Relaxed structures: Al

A uniaxial stress strained pure Al along [001]. Positive strain is tensile. The atoms and the rest of the lattice relaxed, so that the only stress is the imposed one.

Al (Fm-3m), relaxed in vdW-DF (SIESTA):
{"group": "Fm-3m", "cell": {"a": 4.088}, "sites": [["Al", "4a", 0, 0, 0]]}

Al (Fm-3m), -2% uniaxial strain along [001], relaxed in PBEsol (our DFT code):
{"group": "I4/mmm", "cell": {"a": 2.855, "c": 3.933}, "sites": [["Al", "2a", 0, 0, 0]]}

Al (Fm-3m), -2% uniaxial strain along [001], relaxed in PBE (VASP):
{"group": "I4/mmm", "cell": {"a": 2.874, "c": 3.958}, "sites": [["Al", "2a", 0, 0, 0]]}

Al (Fm-3m), -2% uniaxial strain along [001], relaxed in r2SCAN (our DFT code):
{"group": "I4/mmm", "cell": {"a": 2.839, "c": 3.914}, "sites": [["Al", "2a", 0, 0, 0]]}

Al (Fm-3m), -2% uniaxial strain along [001], relaxed in vdW-DF (SIESTA):
{"group": "I4/mmm", "cell": {"a": 2.91, "c": 4.006}, "sites": [["Al", "2a", 0, 0, 0]]}

Al (Fm-3m), -1% uniaxial strain along [001], relaxed in PBEsol (our DFT code):
{"group": "I4/mmm", "cell": {"a": 2.845, "c": 3.974}, "sites": [["Al", "2a", 0, 0, 0]]}

Al (Fm-3m), -1% uniaxial strain along [001], relaxed in PBE (VASP):
{"group": "I4/mmm", "cell": {"a": 2.862, "c": 3.998}, "sites": [["Al", "2a", 0, 0, 0]]}

Al (Fm-3m), -1% uniaxial strain along [001], relaxed in r2SCAN (our DFT code):
{"group": "I4/mmm", "cell": {"a": 2.831, "c": 3.954}, "sites": [["Al", "2a", 0, 0, 0]]}

Al (Fm-3m), -1% uniaxial strain along [001], relaxed in vdW-DF (SIESTA):
{"group": "I4/mmm", "cell": {"a": 2.897, "c": 4.046}, "sites": [["Al", "2a", 0, 0, 0]]}

Al (Fm-3m), +1% uniaxial strain along [001], relaxed in PBEsol (our DFT code):
{"group": "I4/mmm", "cell": {"a": 2.83, "c": 4.054}, "sites": [["Al", "2a", 0, 0, 0]]}

Al (Fm-3m), +1% uniaxial strain along [001], relaxed in PBE (VASP):
{"group": "I4/mmm", "cell": {"a": 2.847, "c": 4.079}, "sites": [["Al", "2a", 0, 0, 0]]}

Al (Fm-3m), +1% uniaxial strain along [001], relaxed in r2SCAN (our DFT code):
{"group": "I4/mmm", "cell": {"a": 2.816, "c": 4.034}, "sites": [["Al", "2a", 0, 0, 0]]}

Al (Fm-3m), +1% uniaxial strain along [001], relaxed in vdW-DF (SIESTA):
{"group": "I4/mmm", "cell": {"a": 2.884, "c": 4.128}, "sites": [["Al", "2a", 0, 0, 0]]}

Al (Fm-3m), +2% uniaxial strain along [001], relaxed in PBEsol (our DFT code):
{"group": "I4/mmm", "cell": {"a": 2.822, "c": 4.094}, "sites": [["Al", "2a", 0, 0, 0]]}

Al (Fm-3m), +2% uniaxial strain along [001], relaxed in PBE (VASP):
{"group": "I4/mmm", "cell": {"a": 2.839, "c": 4.119}, "sites": [["Al", "2a", 0, 0, 0]]}

Al (Fm-3m), +2% uniaxial strain along [001], relaxed in r2SCAN (our DFT code):
{"group": "I4/mmm", "cell": {"a": 2.805, "c": 4.074}, "sites": [["Al", "2a", 0, 0, 0]]}

Al (Fm-3m), +2% uniaxial strain along [001], relaxed in vdW-DF (SIESTA):
{"group": "I4/mmm", "cell": {"a": 2.875, "c": 4.169}, "sites": [["Al", "2a", 0, 0, 0]]}

Al (Fm-3m), +2% uniaxial strain along [001], other dimensions held, relaxed in PBEsol (our DFT code):
{"group": "I4/mmm", "cell": {"a": 2.838, "c": 4.094}, "sites": [["Al", "2a", 0, 0, 0]]}

Al (Fm-3m), +2% uniaxial strain along [001], other dimensions held, relaxed in PBE (VASP):
{"group": "I4/mmm", "cell": {"a": 2.856, "c": 4.119}, "sites": [["Al", "2a", 0, 0, 0]]}

Al (Fm-3m), +2% uniaxial strain along [001], other dimensions held, relaxed in r2SCAN (our DFT code):
{"group": "I4/mmm", "cell": {"a": 2.824, "c": 4.074}, "sites": [["Al", "2a", 0, 0, 0]]}

Al (Fm-3m), +2% uniaxial strain along [001], other dimensions held, relaxed in vdW-DF (SIESTA):
{"group": "I4/mmm", "cell": {"a": 2.89, "c": 4.169}, "sites": [["Al", "2a", 0, 0, 0]]}
